Crystal record: In3Ga5Sb8 (I-4m2)

This crystal was built from InSb (F-43m) by replacing 62.5% of the In by Ga in an ordered pattern.

Method
Structure relaxed by r2SCAN in our DFT code. Relaxed separately: the hybrid HSE06 (our DFT code).

Computing times, on virtual CPUs of a shared AMD EPYC server
Method | k-points | One run
r2SCAN (our DFT code) | 3×3×3 | 1.8 min on 1 CPU
MS2 (VASP) | 3×3×3 | not given
B3LYP (VASP) | 2×2×2 | not given
HSE06 (our DFT code) | 2×2×2 | 53 s on 2 CPUs
One run is the wall time to compute the 16-atom cell from scratch, at fixed geometry with those k-points, plus any analysis of its bands, orbitals and charges, which differs between methods. Semilocal runs correct the energies, forces and stresses of HSE06 (our DFT code) for a coarse k-mesh, and a single run's time leaves them out.

Spin-orbit coupling is left out of the properties listed below, though the crystal holds Sb. For the thermal conductivity, force constants were fitted to randomly displaced supercells, with k-meshes of their own, for the phonons' Boltzmann equation with three-phonon, four-phonon and isotope scattering. The crystal is perfect, ordered and at its 0 K volume, and conduction and scattering by electrons are left out. With r2SCAN or PBEsol, half of about 90 measured crystals came within a fifth and nine in ten within a factor of 2, not counting the softest and most anharmonic, for which no value is given. Where a gap was too narrow for Born charges, long-range dipole forces are left out, which in tests changed a value by up to about 10%. A random alloy can conduct several times less than an ordered one, and tens of times less if its masses differ widely. A learned potential lacks long-range dipole forces, and is typically 10 to 25% from DFT. The HSE06 k-mesh is coarse, which can put its gap about 0.1 eV off.

Structure
The crystal is tetragonal (I-4m2). Its primitive cell in extended XYZ format, in Å:
16
Lattice="0 6.2887 6.2887 6.32 0 6.2887 6.32 6.2887 0" pbc="T T T"
Ga 6.32 6.289 12.574
Ga 3.16 3.144 0
Ga 6.32 9.43 9.433
Ga 6.32 3.148 9.433
Ga 6.32 6.289 6.292
In 3.166 6.289 9.433
In 9.474 6.289 9.433
In 3.16 3.144 6.289
Sb 4.852 4.718 4.715
Sb 7.788 7.86 4.715
Sb 7.849 4.665 7.809
Sb 11.172 7.86 7.862
Sb 4.791 7.913 7.809
Sb 7.788 11.006 7.862
Sb 7.849 7.913 11.057
Sb 11.112 10.953 11.057

Properties
Band gap (eV): r2SCAN gives 0.00, HSE06 gives 0.37
Formation energy (eV/atom): r2SCAN gives −0.206, HSE06 gives −0.226
Volume per atom (Å³): r2SCAN gives 31.24, HSE06 gives 31.10
Mean lattice thermal conductivity at 300 K (W/(m K)): r2SCAN gives 14.0

It has no band gap in r2SCAN. The machine-learned potential PET-OMat-S disagrees on the mean lattice thermal conductivity at 300 K, giving 8.8 W/(m K). PBEsol in our DFT code disagrees on the formation energy, giving −0.075 eV/atom.

Stability
At 0 K, r2SCAN finds no imaginary vibration at the zone centre. Its r2SCAN energy of mixing from InSb and GaSb in the F-43m structure is +21 meV/atom.